Relaxed structures: Ag7Al

In Ag7Al, every Ag atom was replaced by Li, Pd or Au. Each began in the structure of Ag7Al, and the atoms and the lattice relaxed within its symmetry.

Ag7Al (P-1), relaxed in PBEsol:
{"group": "P-1", "cell": {"a": 4.949, "b": 4.954, "c": 5.697, "alpha": 89.89, "beta": 73.09, "gamma": 80.4}, "sites": [["Ag", "1a", 0, 0, 0], ["Ag", "2i", 0.0023, 0.502, 0.7469], ["Ag", "2i", 0.4913, 0.7495, 0.1292], ["Ag", "2i", 0.4985, 0.7558, 0.6247], ["Al", "1b", 0, 0, 0.5]]}

Li7Al (P-1), relaxed in r2SCAN:
{"group": "P-1", "cell": {"a": 5.105, "b": 5.171, "c": 5.928, "alpha": 90.57, "beta": 105.54, "gamma": 99.15}, "sites": [["Al", "1b", 0, 0, 0.5], ["Li", "1a", 0, 0, 0], ["Li", "2i", 0.0064, 0.5081, 0.7352], ["Li", "2i", 0.484, 0.2443, 0.8591], ["Li", "2i", 0.4998, 0.765, 0.6165]]}

Li7Al (P-1), relaxed in PBEsol:
{"group": "P-1", "cell": {"a": 5.05, "b": 5.115, "c": 5.87, "alpha": 90.68, "beta": 105.45, "gamma": 99.11}, "sites": [["Al", "1b", 0, 0, 0.5], ["Li", "1a", 0, 0, 0], ["Li", "2i", 0.0066, 0.5076, 0.7364], ["Li", "2i", 0.486, 0.2446, 0.8603], ["Li", "2i", 0.4999, 0.7635, 0.6173]]}

Pd7Al (P-1), relaxed in PBEsol:
{"group": "P-1", "cell": {"a": 4.721, "b": 4.731, "c": 5.466, "alpha": 90.2, "beta": 106.63, "gamma": 99.67}, "sites": [["Al", "1b", 0, 0, 0.5], ["Pd", "1a", 0, 0, 0], ["Pd", "2i", 0.0011, 0.5016, 0.2535], ["Pd", "2i", 0.4928, 0.2477, 0.8707], ["Pd", "2i", 0.4977, 0.2463, 0.3754]]}

Au7Al (P-1), relaxed in PBEsol:
{"group": "P-1", "cell": {"a": 5.233, "b": 5.262, "c": 5.574, "alpha": 92.34, "beta": 117.66, "gamma": 96.46}, "sites": [["Al", "1f", 0.5, 0, 0.5], ["Au", "1a", 0, 0, 0], ["Au", "2i", 0.1568, 0.2427, 0.6255], ["Au", "2i", 0.2488, 0.5405, 0.2518], ["Au", "2i", 0.3798, 0.7577, 0.8444]]}

Li7Al (P-1), held on the lattice of Ag7Al, relaxed in r2SCAN:
{"group": "P-1", "cell": {"a": 4.998, "b": 5.004, "c": 5.772, "alpha": 73.02, "beta": 89.81, "gamma": 80.21}, "sites": [["Al", "1b", 0, 0, 0.5], ["Li", "1a", 0, 0, 0], ["Li", "2i", 0.2394, 0.4993, 0.3841], ["Li", "2i", 0.2444, 0.5098, 0.8638], ["Li", "2i", 0.4937, 0.0085, 0.2616]]}

Li7Al (P-1), held on the lattice of Ag7Al, relaxed in PBEsol:
{"group": "P-1", "cell": {"a": 4.949, "b": 4.954, "c": 5.697, "alpha": 89.89, "beta": 73.09, "gamma": 80.4}, "sites": [["Al", "1b", 0, 0, 0.5], ["Li", "1a", 0, 0, 0], ["Li", "2i", 0.0085, 0.4943, 0.2602], ["Li", "2i", 0.492, 0.7553, 0.135], ["Li", "2i", 0.4996, 0.2409, 0.3831]]}
